CoRhNi2Cu2 (P3m1)

CoRhNi2Cu2 was built from CoNiCu (P3m1; itself made from Co by substitution) by making a 1 + 1 superlattice of Co and Rh (0001) planes.

Method
VASP relaxed the cell in PBEsol, with PBE PAW potentials (Co, Ni, Cu, Rh_pv), a 500 eV cutoff, Gaussian smearing of 0.1 eV. That geometry also served for r2SCAN (Quantum ESPRESSO) and LDA (GPAW). A copy was also relaxed with the machine-learned potential PET-OMat-S.

Computing times, on virtual CPUs of a shared server
Method | k-points | One run
PBEsol (VASP) | 18×18×3 | not given
LDA (GPAW) | 18×18×3 | 4.5 min on 6 CPUs
r2SCAN (Quantum ESPRESSO) | 18×18×3 | not given
PET-OMat-S | n/a | under 1 s on 1 CPU
One run is the wall time to compute the 6-atom cell from scratch, at fixed geometry with those k-points, plus any analysis of its bands, orbitals and charges, which differs between methods.

The density of states is a broadened average over interpolated bands, and can be 20% or more from the value at the Fermi level itself. The spins were started parallel, and another order may lie lower.

Structure
The crystal is trigonal (P3m1). Its primitive cell in extended XYZ format, in Å:
6
Lattice="2.5363 0 0 -1.2682 2.1965 0 0 0 12.2709" pbc="T T T"
Rh 1.268 0.732 4.057
Co 1.268 0.732 10.184
Ni 0 1.464 1.972
Ni 0 1.464 8.268
Cu 0 0 12.226
Cu 0 0 6.242

Properties
Property | Method and value
Formation energy (eV/atom) | PBEsol gives 0.085, PET-OMat-S gives 0.079
Spin moment per atom (μB) | PBEsol gives 0.53, r2SCAN gives 0.63, LDA gives 0.47
Volume per atom (Å³) | PBEsol gives 11.39, PET-OMat-S gives 11.85
Bulk modulus (GPa) | PET-OMat-S gives 181
Density of states within 0.4 eV of E_F (states/eV per atom) | PBEsol gives 1.14, r2SCAN gives 0.90, LDA gives 1.19

It has no band gap in PBEsol, and the states at the Fermi level are mainly Ni d, Co d and Rh d.

Stability
At 0 K, PET-OMat-S finds no imaginary vibration at the zone centre. In PBEsol it is unstable against its elements.